Relaxed structures: Li6SbAsO8

One point defect at a time was put into Li6SbAsO8: Li vacancy (site 3 of 6); Li vacancy (site 4 of 6); O vacancy (next to 1 As). The perfect cell has 32 atoms. Its lattice was held, and the atoms relaxed.

A neutral Li vacancy (site 3 of 6) in Li6SbAsO8 (P2), 32-atom cell, spin-polarized, relaxed in PBEsol (VASP):
31
Lattice="3.4493 0 4.7198 0 5.9494 0 -6.7152 0 4.7438" pbc="T T T"
Sb 0 5.137 0
O -1.555 5.41 1.249
O 0.697 0.639 1.266
O -1.682 2.079 1.372
Li -0.779 3.604 2.341
As -0.81 0.877 2.359
Li -3.358 2.408 2.372
Li 1.725 2.396 2.36
Li -3.358 5.112 2.372
Li 1.725 5.189 2.36
O 0.01 2.082 3.4
O -2.312 0.675 3.496
O -0.083 5.412 3.476
O 2.508 3.848 3.611
O -2.56 3.794 3.67
Li 0.958 0.853 4.704
Li -1.633 2.283 4.732
Li -4.227 3.35 4.72
Li 0.961 3.35 4.744
Sb -1.633 5.129 4.732
Li -4.224 0.853 4.76
O -0.706 3.794 5.794
O -5.774 3.848 5.852
O -0.954 0.675 5.968
O -3.183 5.412 5.987
O -3.276 2.082 6.063
As -2.456 0.877 7.105
Li -2.487 3.604 7.122
O -1.584 2.079 8.091
O -3.963 0.639 8.197
O -1.711 5.41 8.214

A neutral Li vacancy (site 4 of 6) in Li6SbAsO8 (P2), 32-atom cell, spin-polarized, relaxed in PBEsol (VASP):
31
Lattice="3.4493 0 4.7198 0 5.9494 0 -6.7152 0 4.7438" pbc="T T T"
Li 0.009 2.293 0.022
Sb 0.007 5.115 0.03
O 0.688 0.681 1.246
O -1.574 5.482 1.239
O -1.634 2.064 1.316
Li 1.686 2.45 2.337
As -0.816 0.873 2.366
Li -3.319 2.45 2.394
Li 1.71 5.094 2.375
O 0.001 2.064 3.415
O -2.321 0.681 3.486
O -0.059 5.482 3.493
O -2.641 3.801 3.712
O 2.525 3.793 3.675
Li -4.174 0.821 4.738
Li 0.908 0.804 4.726
Li -1.641 2.293 4.71
Li -4.174 3.351 4.738
Li 0.908 3.406 4.726
Sb -1.64 5.115 4.701
O -5.707 3.801 5.764
O -0.709 3.793 5.776
O -0.955 0.665 5.95
O -3.18 5.409 5.992
O -3.271 2.074 6.068
As -2.449 0.857 7.098
Li -2.449 3.619 7.098
Li 0.106 5.094 7.077
O -1.628 2.074 8.127
O -3.944 0.665 8.245
O -1.719 5.409 8.203

A neutral O vacancy (next to 1 As) in Li6SbAsO8 (P2), 32-atom cell, relaxed in PBEsol (VASP):
31
Lattice="3.4493 0 4.7198 0 5.9494 0 -6.7152 0 4.7438" pbc="T T T"
Li 0.007 2.279 0.041
O 0.691 0.67 1.261
O -1.571 5.367 1.301
O -1.626 2.058 1.351
As -0.814 0.853 2.391
Li -3.307 2.381 2.432
Li 1.589 2.462 2.446
Li -0.843 3.623 2.378
O 0.001 2.075 3.423
O -2.326 0.684 3.531
O -0.096 5.388 3.48
O -2.491 3.75 3.615
O 2.542 3.767 3.621
Li -4.158 0.695 4.621
Li -4.221 3.742 4.6
Li 0.907 0.809 4.746
Li -1.463 2.261 4.657
Sb 3.388 5.146 4.723
Li 0.925 3.347 4.777
Sb -1.649 5.101 4.751
O -0.752 3.726 5.821
O -5.831 3.805 5.799
O -3.302 5.166 5.805
O -0.876 0.612 5.934
Li 0.145 5.099 7.021
As -2.436 1.028 7.132
Li -2.378 3.806 7.147
Li -4.946 5.141 7.058
O -1.549 2.142 8.243
O -1.784 5.446 8.16
O -4.049 0.679 8.349
